Relaxed structures: Na3Sb

In Na3Sb, every Na atom was replaced by Li or K. Each began in the structure of Na3Sb, and the atoms and the lattice relaxed within its symmetry.

Na3Sb (P63/mmc), relaxed in r2SCAN (VASP):
{"group": "P6_3/mmc", "cell": {"a": 5.327, "c": 9.488}, "sites": [["Na", "2b", 0, 0, 0.25], ["Na", "4f", "1/3", "2/3", 0.5826], ["Sb", "2c", "1/3", "2/3", 0.25]]}

Na3Sb (P63/mmc), relaxed in PBE+D3(BJ) (GPAW):
{"group": "P6_3/mmc", "cell": {"a": 5.253, "c": 9.312}, "sites": [["Na", "2b", 0, 0, 0.25], ["Na", "4f", "1/3", "2/3", 0.5829], ["Sb", "2c", "1/3", "2/3", 0.25]]}

Na3Sb (P63/mmc), relaxed in BLYP+D3(BJ) (SIESTA):
{"group": "P6_3/mmc", "cell": {"a": 5.154, "c": 9.094}, "sites": [["Na", "2b", 0, 0, 0.25], ["Na", "4f", "1/3", "2/3", 0.5837], ["Sb", "2c", "1/3", "2/3", 0.25]]}

Li3Sb (P63/mmc), relaxed in r2SCAN (VASP):
{"group": "P6_3/mmc", "cell": {"a": 4.676, "c": 8.32}, "sites": [["Li", "2b", 0, 0, 0.25], ["Li", "4f", "1/3", "2/3", 0.5877], ["Sb", "2c", "1/3", "2/3", 0.25]]}

Li3Sb (P63/mmc), relaxed in PBE+D3(BJ) (GPAW):
{"group": "P6_3/mmc", "cell": {"a": 4.575, "c": 8.093}, "sites": [["Li", "2b", 0, 0, 0.25], ["Li", "4f", "1/3", "2/3", 0.5876], ["Sb", "2c", "1/3", "2/3", 0.25]]}

Li3Sb (P63/mmc), relaxed in BLYP+D3(BJ) (SIESTA):
{"group": "P6_3/mmc", "cell": {"a": 4.487, "c": 7.891}, "sites": [["Li", "2b", 0, 0, 0.25], ["Li", "4f", "1/3", "2/3", 0.5872], ["Sb", "2c", "1/3", "2/3", 0.25]]}

K3Sb (P63/mmc), relaxed in r2SCAN (VASP):
{"group": "P6_3/mmc", "cell": {"a": 6.074, "c": 10.768}, "sites": [["K", "2b", 0, 0, 0.25], ["K", "4f", "1/3", "2/3", 0.5827], ["Sb", "2c", "1/3", "2/3", 0.25]]}

K3Sb (P63/mmc), relaxed in PBE+D3(BJ) (GPAW):
{"group": "P6_3/mmc", "cell": {"a": 5.996, "c": 10.617}, "sites": [["K", "2b", 0, 0, 0.25], ["K", "4f", "1/3", "2/3", 0.5819], ["Sb", "2c", "1/3", "2/3", 0.25]]}

K3Sb (P63/mmc), relaxed in BLYP+D3(BJ) (SIESTA):
{"group": "P6_3/mmc", "cell": {"a": 5.921, "c": 10.417}, "sites": [["K", "2b", 0, 0, 0.25], ["K", "4f", "1/3", "2/3", 0.5825], ["Sb", "2c", "1/3", "2/3", 0.25]]}
